Relaxed structures: Nb

A uniaxial stress strained pure Nb along [001]. Positive strain is tensile. The atoms and the rest of the lattice relaxed, so that the only stress is the imposed one.

Nb (Im-3m), relaxed in vdW-DF2 (VASP):
{"group": "Im-3m", "cell": {"a": 3.374}, "sites": [["Nb", "2a", 0, 0, 0]]}

Nb (Im-3m), relaxed in BLYP (VASP):
{"group": "Im-3m", "cell": {"a": 3.348}, "sites": [["Nb", "2a", 0, 0, 0]]}

Nb (Im-3m), -1.5% uniaxial strain along [001], relaxed in r2SCAN (our DFT code):
{"group": "I4/mmm", "cell": {"a": 3.321, "c": 3.253}, "sites": [["Nb", "2a", 0, 0, 0]]}

Nb (Im-3m), -1.5% uniaxial strain along [001], relaxed in PBEsol (our DFT code):
{"group": "I4/mmm", "cell": {"a": 3.288, "c": 3.221}, "sites": [["Nb", "2a", 0, 0, 0]]}

Nb (Im-3m), -1.5% uniaxial strain along [001], relaxed in vdW-DF2 (VASP):
{"group": "I4/mmm", "cell": {"a": 3.393, "c": 3.323}, "sites": [["Nb", "2a", 0, 0, 0]]}

Nb (Im-3m), -1.5% uniaxial strain along [001], relaxed in BLYP (VASP):
{"group": "I4/mmm", "cell": {"a": 3.367, "c": 3.297}, "sites": [["Nb", "2a", 0, 0, 0]]}

Nb (Im-3m), -0.75% uniaxial strain along [001], relaxed in r2SCAN (our DFT code):
{"group": "I4/mmm", "cell": {"a": 3.311, "c": 3.277}, "sites": [["Nb", "2a", 0, 0, 0]]}

Nb (Im-3m), -0.75% uniaxial strain along [001], relaxed in PBEsol (our DFT code):
{"group": "I4/mmm", "cell": {"a": 3.279, "c": 3.246}, "sites": [["Nb", "2a", 0, 0, 0]]}

Nb (Im-3m), -0.75% uniaxial strain along [001], relaxed in vdW-DF2 (VASP):
{"group": "I4/mmm", "cell": {"a": 3.383, "c": 3.349}, "sites": [["Nb", "2a", 0, 0, 0]]}

Nb (Im-3m), -0.75% uniaxial strain along [001], relaxed in BLYP (VASP):
{"group": "I4/mmm", "cell": {"a": 3.357, "c": 3.322}, "sites": [["Nb", "2a", 0, 0, 0]]}

Nb (Im-3m), +0.75% uniaxial strain along [001], relaxed in r2SCAN (our DFT code):
{"group": "I4/mmm", "cell": {"a": 3.294, "c": 3.327}, "sites": [["Nb", "2a", 0, 0, 0]]}

Nb (Im-3m), +0.75% uniaxial strain along [001], relaxed in PBEsol (our DFT code):
{"group": "I4/mmm", "cell": {"a": 3.262, "c": 3.295}, "sites": [["Nb", "2a", 0, 0, 0]]}

Nb (Im-3m), +0.75% uniaxial strain along [001], relaxed in vdW-DF2 (VASP):
{"group": "I4/mmm", "cell": {"a": 3.365, "c": 3.399}, "sites": [["Nb", "2a", 0, 0, 0]]}

Nb (Im-3m), +0.75% uniaxial strain along [001], relaxed in BLYP (VASP):
{"group": "I4/mmm", "cell": {"a": 3.339, "c": 3.373}, "sites": [["Nb", "2a", 0, 0, 0]]}

Nb (Im-3m), +1.5% uniaxial strain along [001], relaxed in r2SCAN (our DFT code):
{"group": "I4/mmm", "cell": {"a": 3.286, "c": 3.352}, "sites": [["Nb", "2a", 0, 0, 0]]}

Nb (Im-3m), +1.5% uniaxial strain along [001], relaxed in PBEsol (our DFT code):
{"group": "I4/mmm", "cell": {"a": 3.254, "c": 3.319}, "sites": [["Nb", "2a", 0, 0, 0]]}

Nb (Im-3m), +1.5% uniaxial strain along [001], relaxed in vdW-DF2 (VASP):
{"group": "I4/mmm", "cell": {"a": 3.356, "c": 3.425}, "sites": [["Nb", "2a", 0, 0, 0]]}

Nb (Im-3m), +1.5% uniaxial strain along [001], relaxed in BLYP (VASP):
{"group": "I4/mmm", "cell": {"a": 3.33, "c": 3.398}, "sites": [["Nb", "2a", 0, 0, 0]]}

Nb (Im-3m), +1.5% uniaxial strain along [001], other dimensions held, relaxed in r2SCAN (our DFT code):
{"group": "I4/mmm", "cell": {"a": 3.302, "c": 3.352}, "sites": [["Nb", "2a", 0, 0, 0]]}

Nb (Im-3m), +1.5% uniaxial strain along [001], other dimensions held, relaxed in PBEsol (our DFT code):
{"group": "I4/mmm", "cell": {"a": 3.27, "c": 3.319}, "sites": [["Nb", "2a", 0, 0, 0]]}

Nb (Im-3m), +1.5% uniaxial strain along [001], other dimensions held, relaxed in vdW-DF2 (VASP):
{"group": "I4/mmm", "cell": {"a": 3.374, "c": 3.425}, "sites": [["Nb", "2a", 0, 0, 0]]}

Nb (Im-3m), +1.5% uniaxial strain along [001], other dimensions held, relaxed in BLYP (VASP):
{"group": "I4/mmm", "cell": {"a": 3.348, "c": 3.398}, "sites": [["Nb", "2a", 0, 0, 0]]}
